Hexagonal ScAl2B6 from first principles

ScAl2B6 was derived from MgAl2B6 (P6/mmm) by replacing Mg by Sc.

Structure relaxed by r2SCAN in our DFT code. Relaxed separately: the hybrid HSE06 (our DFT code).

Computing times, on virtual CPUs of a shared AMD EPYC server
Method | k-points | One run
r2SCAN (our DFT code) | 7×7×10 | 18 s on 1 CPU
rSCAN (VASP) | 7×7×10 | not given
TM (VASP) | 7×7×10 | not given
HSE06 (our DFT code) | 7×7×10 | 26 s on 4 CPUs
HSE12s+SOC (our DFT code) | 7×7×10 | 98 s on 8 CPUs
One run is the wall time to compute the 9-atom cell from scratch, at fixed geometry with those k-points, plus any analysis of its bands, orbitals and charges, which differs between methods.

The resistivity is only the part that phonons cause in a perfect, ordered crystal, by the Boltzmann equation with harmonic phonons and no thermal expansion. In tests, half of 74 compounds measured 1.1 to 2 times r2SCAN's value, or 1.2 to 2.1 times PBEsol's, in part from their defects. A quarter measured more, carbides often several times as much, and a few about a third less than was computed. The mean over directions is the inverse of the mean conductivity, and is near a polycrystal's value. HSE06 tends to make a metal's bands too wide and its moments too large, so a GGA is often nearer to measurement.

The crystal is hexagonal (P6/mmm). Its primitive cell in JSON:
{"lattice_angstrom": [[5.2654, 0.0, 0.0], [-2.6327, 4.56, 0.0], [0.0, 0.0, 3.3516]], "species": ["B", "B", "B", "B", "B", "B", "Sc", "Al", "Al"], "fractional": [[0.3355, 0.0, 0.5], [0.6645, 0.0, 0.5], [0.3355, 0.3355, 0.5], [0.6645, 0.6645, 0.5], [0.0, 0.3355, 0.5], [0.0, 0.6645, 0.5], [0.0, 0.0, 0.0], [0.3333, 0.6667, 0.0], [0.6667, 0.3333, 0.0]]}

Method | Formation energy (eV/atom) | Volume per atom (Å³) | Resistivity from phonons at 300 K (mean over directions), in μΩ cm | Bulk modulus (GPa)
r2SCAN | −0.346 | 8.94 | 11.55 | n/a
HSE06 | −0.351 | 8.90 | n/a | 200

It has no band gap in r2SCAN, and the states at the Fermi level are mainly B p and Sc d. It has none in HSE06 or HSE12s+SOC either. RPA@r2SCAN in the program VASP has no result, as it didn't converge within the allowed steps.

At 0 K, r2SCAN finds no imaginary vibration in a supercell of 144 atoms.